Relaxed structures: Ga4Se3S

The S and Se atoms of Ga4Se3S were arranged in different patterns on the sites that they share. All patterns used one cell of 16 atoms with 8 of these sites, and the atoms and the lattice relaxed.

Ga4Se3S (P1), Cm order with 39% unlike pairs, relaxed in HSE06+D3 (VASP):
16
Lattice="3.7173 6.4398 0.0041 -7.4357 0.0007 -0.0016 -1.8576 1.0775 8.1409" pbc="T T T"
Ga -3.689 0.016 0.106
Ga -5.548 3.236 0.107
Ga -1.887 3.204 0.109
Ga -3.746 6.424 0.111
S -1.859 1.072 1.123
S -3.719 4.292 1.125
Se -5.577 1.072 1.268
Se 0 4.292 1.271
Se -7.437 2.15 4.637
Se -3.714 2.153 4.614
Se -5.573 5.373 4.615
Se -1.861 5.37 4.64
Ga -5.569 1.082 5.797
Ga -1.866 1.073 5.796
Ga -3.725 4.293 5.798
Ga 0.008 4.301 5.8

Ga4Se3S (P1), Cm order with 39% unlike pairs, relaxed in rVV10 (our DFT code):
16
Lattice="3.797 6.5798 0.0038 -7.597 0.0017 -0.0053 -1.8939 1.0986 7.9379" pbc="T T T"
Ga -5.668 3.31 0.144
Ga 0.029 6.599 0.149
Ga -1.931 3.274 0.151
Ga -3.831 6.564 0.15
S -1.903 1.096 1.186
S -3.803 4.387 1.186
Se -5.698 1.099 1.331
Se -0.001 4.388 1.335
Se -7.596 2.194 4.424
Se -3.789 2.198 4.396
Se -5.688 5.489 4.396
Se -1.899 5.483 4.428
Ga -5.684 1.105 5.607
Ga -1.905 1.092 5.609
Ga -3.805 4.383 5.609
Ga 0.013 4.394 5.612

Ga4Se3S (P1), Cm order with 39% unlike pairs, relaxed in r2SCAN+D3(BJ) (our DFT code):
16
Lattice="3.7092 6.4275 0.0038 -7.4209 0.0015 -0.0043 -1.8511 1.0737 7.9758" pbc="T T T"
Ga -3.682 0.017 0.115
Ga -5.538 3.232 0.115
Ga -1.885 3.198 0.122
Ga -3.74 6.413 0.122
S -1.858 1.071 1.141
S -3.714 4.285 1.141
Se -5.566 1.072 1.278
Se -0.001 4.285 1.282
Se -7.421 2.144 4.502
Se -3.702 2.148 4.479
Se -5.558 5.362 4.478
Se -1.856 5.357 4.506
Ga -5.554 1.079 5.662
Ga -1.861 1.068 5.666
Ga -3.716 4.283 5.665
Ga 0.011 4.292 5.666

Ga4Se3S (P1), Cm order with 39% unlike pairs, relaxed in r2SCAN+D3(BJ)-ATM (our DFT code):
16
Lattice="3.7129 6.434 0.0035 -7.4285 0.0015 -0.004 -1.8533 1.0746 8.0243" pbc="T T T"
Ga -3.687 0.017 0.11
Ga -5.544 3.235 0.109
Ga -1.886 3.202 0.116
Ga -3.744 6.419 0.116
S -1.859 1.072 1.134
S -3.717 4.29 1.134
Se -5.572 1.074 1.273
Se -0.001 4.29 1.277
Se -7.428 2.146 4.542
Se -3.707 2.15 4.521
Se -5.565 5.367 4.52
Se -1.858 5.362 4.546
Ga -5.56 1.079 5.703
Ga -1.862 1.069 5.706
Ga -3.72 4.287 5.706
Ga 0.01 4.296 5.707

Ga4Se3S (Cm), Cm order with 50% unlike pairs, relaxed in HSE06+D3 (VASP):
{"group": "Cm", "cell": {"a": 12.872, "b": 7.433, "c": 8.388, "beta": 104.8}, "sites": [["Ga", "2a", 0.0461, 0, 0.2903], ["Ga", "2a", 0.0479, 0.5, 0.2905], ["Ga", "2a", 0.4958, 0, 0.9884], ["Ga", "2a", 0.4978, 0.5, 0.9884], ["Ga", "4b", 0.2441, 0.247, 0.9887], ["Ga", "4b", 0.2944, 0.2527, 0.2909], ["S", "2a", 0.1415, 0, 0.8638], ["S", "2a", 0.2332, 0.5, 0.4153], ["Se", "2a", 0.1381, 0.5, 0.8434], ["Se", "2a", 0.2364, 0, 0.4363], ["Se", "4b", 0.388, 0.25, 0.8449], ["Se", "4b", 0.4863, 0.2504, 0.4343]]}

Ga4Se3S (Cm), Cm order with 50% unlike pairs, relaxed in rVV10 (our DFT code):
{"group": "Cm", "cell": {"a": 13.157, "b": 7.596, "c": 8.243, "beta": 105.35}, "sites": [["Ga", "2a", 0.0468, 0, 0.2949], ["Ga", "2a", 0.0486, 0.5, 0.295], ["Ga", "2a", 0.495, 0, 0.9832], ["Ga", "2a", 0.4971, 0.5, 0.9836], ["Ga", "4b", 0.2433, 0.247, 0.984], ["Ga", "4b", 0.2951, 0.2527, 0.2959], ["S", "2a", 0.1401, 0, 0.8543], ["S", "2a", 0.2346, 0.5, 0.4248], ["Se", "2a", 0.1365, 0.5, 0.8322], ["Se", "2a", 0.2379, 0, 0.4477], ["Se", "4b", 0.3863, 0.2501, 0.8339], ["Se", "4b", 0.4881, 0.2507, 0.4453]]}

Ga4Se3S (Cm), Cm order with 50% unlike pairs, relaxed in r2SCAN+D3(BJ) (our DFT code):
{"group": "Cm", "cell": {"a": 12.853, "b": 7.42, "c": 8.265, "beta": 104.98}, "sites": [["Ga", "2a", 0.0462, 0, 0.2911], ["Ga", "2a", 0.0481, 0.5, 0.2917], ["Ga", "2a", 0.4956, 0, 0.9872], ["Ga", "2a", 0.4976, 0.5, 0.9871], ["Ga", "4b", 0.2439, 0.2471, 0.9876], ["Ga", "4b", 0.2945, 0.2527, 0.2922], ["S", "2a", 0.1409, 0, 0.8601], ["S", "2a", 0.2337, 0.5, 0.4191], ["Se", "2a", 0.1376, 0.5, 0.8398], ["Se", "2a", 0.2368, 0, 0.4399], ["Se", "4b", 0.3874, 0.25, 0.8413], ["Se", "4b", 0.4869, 0.2506, 0.4379]]}

Ga4Se3S (Cm), Cm order with 50% unlike pairs, relaxed in r2SCAN+D3(BJ)-ATM (our DFT code):
{"group": "Cm", "cell": {"a": 12.863, "b": 7.426, "c": 8.317, "beta": 104.89}, "sites": [["Ga", "2a", 0.046, 0, 0.2903], ["Ga", "2a", 0.0479, 0.5, 0.2908], ["Ga", "2a", 0.4958, 0, 0.9881], ["Ga", "2a", 0.4977, 0.5, 0.988], ["Ga", "4b", 0.2441, 0.2471, 0.9884], ["Ga", "4b", 0.2944, 0.2527, 0.2913], ["S", "2a", 0.1412, 0, 0.8619], ["S", "2a", 0.2334, 0.5, 0.4173], ["Se", "2a", 0.1378, 0.5, 0.8416], ["Se", "2a", 0.2365, 0, 0.438], ["Se", "4b", 0.3878, 0.25, 0.843], ["Se", "4b", 0.4866, 0.2505, 0.4361]]}

Ga4Se3S (Cm), Cm order with 44% unlike pairs, relaxed in HSE06+D3 (VASP):
{"group": "Cm", "cell": {"a": 12.872, "b": 7.434, "c": 8.411, "beta": 105.03}, "sites": [["Ga", "2a", 0.0458, 0.5, 0.2903], ["Ga", "2a", 0.0489, 0, 0.2902], ["Ga", "2a", 0.4949, 0, 0.9893], ["Ga", "2a", 0.4976, 0.5, 0.9882], ["Ga", "4b", 0.2437, 0.2454, 0.9888], ["Ga", "4b", 0.2948, 0.2455, 0.2906], ["S", "2a", 0.1402, 0, 0.8619], ["S", "2a", 0.2341, 0, 0.4173], ["Se", "2a", 0.1377, 0.5, 0.8464], ["Se", "2a", 0.237, 0.5, 0.433], ["Se", "4b", 0.3873, 0.2498, 0.8452], ["Se", "4b", 0.4871, 0.2505, 0.434]]}

Ga4Se3S (Cm), Cm order with 44% unlike pairs, relaxed in rVV10 (our DFT code):
{"group": "Cm", "cell": {"a": 13.156, "b": 7.598, "c": 8.257, "beta": 105.62}, "sites": [["Ga", "2a", 0.4421, 0.5, 0.705], ["Ga", "2a", 0.4454, 0, 0.7047], ["Ga", "2a", 0.495, 0.5, 0.0173], ["Ga", "2a", 0.4978, 0, 0.0154], ["Ga", "4b", 0.1962, 0.2548, 0.7044], ["Ga", "4b", 0.2489, 0.2549, 0.0162], ["S", "2a", 0.2562, 0.5, 0.5724], ["S", "2a", 0.3532, 0.5, 0.1485], ["Se", "2a", 0.2532, 0, 0.556], ["Se", "2a", 0.3559, 0, 0.1642], ["Se", "4b", 0.0028, 0.2494, 0.5544], ["Se", "4b", 0.1064, 0.2506, 0.1663]]}

Ga4Se3S (Cm), Cm order with 44% unlike pairs, relaxed in r2SCAN+D3(BJ) (our DFT code):
{"group": "Cm", "cell": {"a": 12.853, "b": 7.422, "c": 8.278, "beta": 105.2}, "sites": [["Ga", "2a", 0.4429, 0.5, 0.7086], ["Ga", "2a", 0.446, 0, 0.7084], ["Ga", "2a", 0.4944, 0.5, 0.0134], ["Ga", "2a", 0.4971, 0, 0.0119], ["Ga", "4b", 0.1968, 0.2546, 0.708], ["Ga", "4b", 0.2482, 0.2546, 0.0125], ["S", "2a", 0.2572, 0.5, 0.5786], ["S", "2a", 0.3521, 0.5, 0.1423], ["Se", "2a", 0.2544, 0, 0.5632], ["Se", "2a", 0.3546, 0, 0.1572], ["Se", "4b", 0.0041, 0.2495, 0.562], ["Se", "4b", 0.1051, 0.2503, 0.1588]]}

Ga4Se3S (Cm), Cm order with 44% unlike pairs, relaxed in r2SCAN+D3(BJ)-ATM (our DFT code):
{"group": "Cm", "cell": {"a": 12.866, "b": 7.429, "c": 8.326, "beta": 105.13}, "sites": [["Ga", "2a", 0.443, 0.5, 0.7094], ["Ga", "2a", 0.4461, 0, 0.7092], ["Ga", "2a", 0.4943, 0.5, 0.0125], ["Ga", "2a", 0.497, 0, 0.0112], ["Ga", "4b", 0.1969, 0.2545, 0.7088], ["Ga", "4b", 0.2481, 0.2545, 0.0117], ["S", "2a", 0.2575, 0.5, 0.5805], ["S", "2a", 0.3518, 0.5, 0.1404], ["Se", "2a", 0.2547, 0, 0.5648], ["Se", "2a", 0.3544, 0, 0.1556], ["Se", "4b", 0.0044, 0.2495, 0.5637], ["Se", "4b", 0.1048, 0.2503, 0.1571]]}

Ga4Se3S (Pm), relaxed in HSE06+D3 (VASP):
{"group": "Pm", "cell": {"a": 6.439, "b": 3.72, "c": 8.43, "beta": 104.73}, "sites": [["Ga", "1a", 0.4992, 0, 0.9921], ["Ga", "1a", 0.5958, 0, 0.2928], ["Ga", "1b", 0.0005, 0.5, 0.9915], ["Ga", "1b", 0.1048, 0.5, 0.2921], ["S", "1b", 0.4747, 0.5, 0.4168], ["Se", "1a", 0.785, 0, 0.8488], ["Se", "1a", 0.9814, 0, 0.4352], ["Se", "1b", 0.2859, 0.5, 0.8476]]}

Ga4Se3S (Pm), relaxed in rVV10 (our DFT code):
{"group": "Pm", "cell": {"a": 6.579, "b": 3.8, "c": 8.243, "beta": 105.34}, "sites": [["Ga", "1a", 0.4977, 0, 0.9871], ["Ga", "1a", 0.5974, 0, 0.2989], ["Ga", "1b", 0.1066, 0.5, 0.2972], ["Ga", "1b", 0.9988, 0.5, 0.9856], ["S", "1b", 0.4777, 0.5, 0.4284], ["Se", "1a", 0.7808, 0, 0.8364], ["Se", "1a", 0.9855, 0, 0.4477], ["Se", "1b", 0.2829, 0.5, 0.8356]]}

Ga4Se3S (Pm), relaxed in r2SCAN+D3(BJ)-ATM (our DFT code):
{"group": "Pm", "cell": {"a": 6.433, "b": 3.716, "c": 8.313, "beta": 104.9}, "sites": [["Ga", "1a", 0.499, 0, 0.9912], ["Ga", "1a", 0.5961, 0, 0.2941], ["Ga", "1b", 0.0002, 0.5, 0.9902], ["Ga", "1b", 0.105, 0.5, 0.293], ["S", "1b", 0.4755, 0.5, 0.4203], ["Se", "1a", 0.7839, 0, 0.8454], ["Se", "1a", 0.9824, 0, 0.4384], ["Se", "1b", 0.2852, 0.5, 0.8444]]}
